Relaxed structures: TiRh2Si

One point defect at a time was put into TiRh2Si: Ti-on-Si antisite; Rh-on-Ti antisite; Si-on-Rh antisite. The perfect cell has 32 atoms. Its lattice was held, and the atoms relaxed.

A neutral Ti-on-Si antisite in TiRh2Si (I4/mmm), 32-atom cell, relaxed in r2SCAN:
{"group": "I4/mmm", "cell": {"a": 7.866, "c": 14.059}, "sites": [["Rh", "16n", 0, 0.2495, 0.3717], ["Rh", "16n", 0, 0.2507, 0.1294], ["Si", "2b", 0, 0, 0.5], ["Si", "4c", 0, 0.5, 0], ["Si", "8f", 0.25, 0.25, 0.25], ["Ti", "2a", 0, 0, 0], ["Ti", "4d", 0, 0.5, 0.25], ["Ti", "4e", 0, 0, 0.2502], ["Ti", "8h", 0.248, 0.248, 0.5]]}

A neutral Ti-on-Si antisite in TiRh2Si (I4/mmm), 32-atom cell, relaxed in PBEsol:
{"group": "I4/mmm", "cell": {"a": 7.821, "c": 14.035}, "sites": [["Rh", "16n", 0, 0.2495, 0.3721], ["Rh", "16n", 0, 0.2507, 0.1293], ["Si", "2b", 0, 0, 0.5], ["Si", "4c", 0, 0.5, 0], ["Si", "8f", 0.25, 0.25, 0.25], ["Ti", "2a", 0, 0, 0], ["Ti", "4d", 0, 0.5, 0.25], ["Ti", "4e", 0, 0, 0.2503], ["Ti", "8h", 0.2485, 0.2485, 0.5]]}

A neutral Rh-on-Ti antisite in TiRh2Si (I4/mmm), 32-atom cell, relaxed in r2SCAN:
{"group": "I4/mmm", "cell": {"a": 7.866, "c": 14.059}, "sites": [["Rh", "2a", 0, 0, 0], ["Rh", "16n", 0, 0.2488, 0.3788], ["Rh", "16n", 0, 0.2496, 0.1309], ["Si", "4d", 0, 0.5, 0.25], ["Si", "4e", 0, 0, 0.2566], ["Si", "8h", 0.2385, 0.2385, 0], ["Ti", "2b", 0, 0, 0.5], ["Ti", "4c", 0, 0.5, 0], ["Ti", "8f", 0.25, 0.25, 0.25]]}

A neutral Rh-on-Ti antisite in TiRh2Si (I4/mmm), 32-atom cell, relaxed in PBEsol:
{"group": "I4/mmm", "cell": {"a": 7.821, "c": 14.035}, "sites": [["Rh", "2a", 0, 0, 0], ["Rh", "16n", 0, 0.2488, 0.3787], ["Rh", "16n", 0, 0.2494, 0.1306], ["Si", "4d", 0, 0.5, 0.25], ["Si", "4e", 0, 0, 0.2563], ["Si", "8h", 0.2386, 0.2386, 0], ["Ti", "2b", 0, 0, 0.5], ["Ti", "4c", 0, 0.5, 0], ["Ti", "8f", 0.25, 0.25, 0.25]]}

A neutral Si-on-Rh antisite in TiRh2Si (I4/mmm), 32-atom cell, relaxed in r2SCAN:
{"group": "I-4m2", "cell": {"a": 7.866, "c": 14.059}, "sites": [["Rh", "2b", 0, 0, 0.5], ["Rh", "2c", 0, 0.5, 0.25], ["Rh", "2d", 0, 0.5, 0.75], ["Rh", "4e", 0, 0, 0.2604], ["Rh", "4f", 0, 0.5, 0.0053], ["Rh", "8g", 0.2439, 0.2439, 0], ["Rh", "8h", 0.25, 0.25, 0.75], ["Si", "2a", 0, 0, 0], ["Si", "8i", 0, 0.2538, 0.8711], ["Si", "8i", 0, 0.2552, 0.3746], ["Ti", "8i", 0, 0.2392, 0.1267], ["Ti", "8i", 0, 0.2495, 0.6222]]}

A neutral Si-on-Rh antisite in TiRh2Si (I4/mmm), 32-atom cell, relaxed in PBEsol:
{"group": "I-4m2", "cell": {"a": 7.821, "c": 14.035}, "sites": [["Rh", "2b", 0, 0, 0.5], ["Rh", "2c", 0, 0.5, 0.25], ["Rh", "2d", 0, 0.5, 0.75], ["Rh", "4e", 0, 0, 0.2599], ["Rh", "4f", 0, 0.5, 0.0046], ["Rh", "8g", 0.2446, 0.2446, 0], ["Rh", "8h", 0.25, 0.25, 0.75], ["Si", "2a", 0, 0, 0], ["Si", "8i", 0, 0.2543, 0.8708], ["Si", "8i", 0, 0.2557, 0.3745], ["Ti", "8i", 0, 0.239, 0.1264], ["Ti", "8i", 0, 0.2489, 0.6223]]}
